Monoclinic Pd2Pt2Ni7 from first principles

Pd2Pt2Ni7 was modelled from Co2Pt2Ni7 (C2/m) by replacing Co by Pd.

How was it computed?
VASP relaxed the cell in PBEsol, with PBE PAW potentials (Ni, Pd, Pt), a 500 eV cutoff, Gaussian smearing of 0.1 eV. That geometry also served for r2SCAN (VASP) and v2-sregTM (VASP). A copy was also relaxed with the machine-learned potential PET-OMat-S.

Computing times, on virtual CPUs of a shared Intel Xeon server
Method | k-points | One run
PBEsol (VASP) | 9×9×4 | 2.3 min on 12 CPUs
r2SCAN (VASP) | 9×9×4 | 12 min on 16 CPUs
v2-sregTM (VASP) | 9×9×4 | 6.1 min on 16 CPUs
PET-OMat-S | n/a | under 1 s on 1 CPU
One run is the wall time to compute the 11-atom cell from scratch, at fixed geometry with those k-points, plus any analysis of its bands, orbitals and charges, which differs between methods.

v2-sregTM is a simplified and regularised form of Tao and Mo's meta-GGA. The density of states is a broadened average over interpolated bands, and can be 20% or more from the value at the Fermi level itself. The spins were started parallel, and another order may lie lower.

Where are the atoms?
Monoclinic, C2/m (No. 12), with a = 8.133 Å, b = 3.662 Å, c = 9.284 Å, β = 105.3°
Pd 4i (0.366, 0, 0.551)
Ni 2a (0, 0, 0), 4i (0.090, 0, 0.640), 4i (0.179, 0, 0.271), 4i (0.451, 0, 0.183)
Pt 4i (0.724, 0, 0.097)

What does the calculation predict?
Formation energy (eV/atom): PBEsol gives −0.018, PET-OMat-S gives −0.029
Spin moment per atom (μB): PBEsol gives 0.55, r2SCAN gives 0.64, v2-sregTM gives 0.60
Volume per atom (Å³): PBEsol gives 12.12, PET-OMat-S gives 12.61
Bulk modulus (GPa): PET-OMat-S gives 197
Density of states within 0.4 eV of E_F (states/eV per atom): PBEsol gives 1.50, r2SCAN gives 1.12, v2-sregTM gives 1.22

It has no band gap in PBEsol, and the states at the Fermi level are mainly Ni d.

What is known of its stability?
At 0 K, PET-OMat-S finds no imaginary vibration in a supercell of 44 atoms.